Tetragonal RuPtPdSi3 from first principles

The starting structure is that of RuSi (Pm-3m), with 1/3 of the Ru replaced by Pd and 1/3 of the Ru replaced by Pt in one ordered arrangement.

The geometry is from PBEsol (GPAW, 650 eV cutoff) under symmetry constraints. Values from the machine-learned potential MACE-MPA-0 follow a separate relaxation.

Computing times, on virtual CPUs of a shared Intel Xeon server
Method | k-points | One run
PBEsol (GPAW) | 12×12×4 | 2.3 min on 2 CPUs
LAK (VASP) | 12×12×4 | not given
MACE-MPA-0 | n/a | under 1 s on 1 CPU
One run is the wall time to compute the 6-atom cell from scratch, at fixed geometry with those k-points, plus any analysis of its bands, orbitals and charges, which differs between methods.

A machine-learned potential finds that this structure, once disturbed, distorts and gains at least 84 meV per atom. The density of states is a broadened average over interpolated bands, and can be 20% or more from the value at the Fermi level itself.

The crystal is tetragonal (P4mm). Its primitive cell in POSCAR format:
RuPtPdSi3
1.0
2.9916 0 0
0 2.9916 0
0 0 9.0692
Si Ru Pd Pt
3 1 1 1
Direct
0.5 0.5 0.1567
0.5 0.5 0.5013
0.5 0.5 0.8421
0 0 0
0 0 0.3188
0 0 0.6811

Property | PBEsol | MACE-MPA-0
Formation energy (eV/atom) | −0.410 | −0.367
Volume per atom (Å³) | 13.53 | 13.90
Density of states at E_F (states/eV per atom) | 0.41 | n/a

It has no band gap in PBEsol.

At 0 K, MACE-MPA-0 finds it unstable, with imaginary vibration at the zone centre (down to 91i cm⁻¹).